Relaxed structures: MnS

Films of MnS with (001) faces were cut to different thicknesses. Each has the bulk's composition, and bare surfaces. The in-plane lattice was held at the bulk's, and all atoms relaxed.

The (001) surface of MnS (Fm-3m), 5.1 Å film, spin-polarized, not the ground state, relaxed in PBE (Quantum ESPRESSO):
4
Lattice="3.6115 0 0 0 3.6115 0 0 0 15.5537" pbc="T T F"
S 0 0 6.369
Mn 1.806 1.806 6.659
Mn 0 0 8.895
S 1.806 1.806 9.184

The (001) surface of MnS (Fm-3m), 10.2 Å film, spin-polarized, not the ground state, relaxed in PBE (Quantum ESPRESSO):
8
Lattice="3.6115 0 0 0 3.6115 0 0 0 20.661" pbc="T T F"
S 0 0 6.329
Mn 1.806 1.806 6.543
Mn 0 0 8.949
S 1.806 1.806 9.046
S 0 0 11.615
Mn 1.806 1.806 11.712
Mn 0 0 14.118
S 1.806 1.806 14.332

The (001) surface of MnS (Fm-3m), 15.3 Å film, spin-polarized, not the ground state, relaxed in PBE (Quantum ESPRESSO):
12
Lattice="3.6115 0 0 0 3.6115 0 0 0 25.7683" pbc="T T F"
S 0 0 6.411
Mn 1.806 1.806 6.608
Mn 0 0 8.973
S 1.806 1.806 9.099
S 0 0 11.606
Mn 1.806 1.806 11.638
Mn 0 0 14.13
S 1.806 1.806 14.162
S 0 0 16.669
Mn 1.806 1.806 16.796
Mn 0 0 19.161
S 1.806 1.806 19.357

The (001) surface of MnS (Fm-3m), 20.4 Å film, spin-polarized, not the ground state, relaxed in PBE (Quantum ESPRESSO):
16
Lattice="3.6115 0 0 0 3.6115 0 0 0 30.8757" pbc="T T F"
S 0 0 6.417
Mn 1.806 1.806 6.617
Mn 0 0 8.999
S 1.806 1.806 9.116
Mn 1.806 1.806 11.642
S 0 0 11.65
Mn 0 0 14.154
S 1.806 1.806 14.191
S 0 0 16.685
Mn 1.806 1.806 16.722
Mn 0 0 19.234
S 1.806 1.806 19.226
S 0 0 21.76
Mn 1.806 1.806 21.877
Mn 0 0 24.259
S 1.806 1.806 24.459
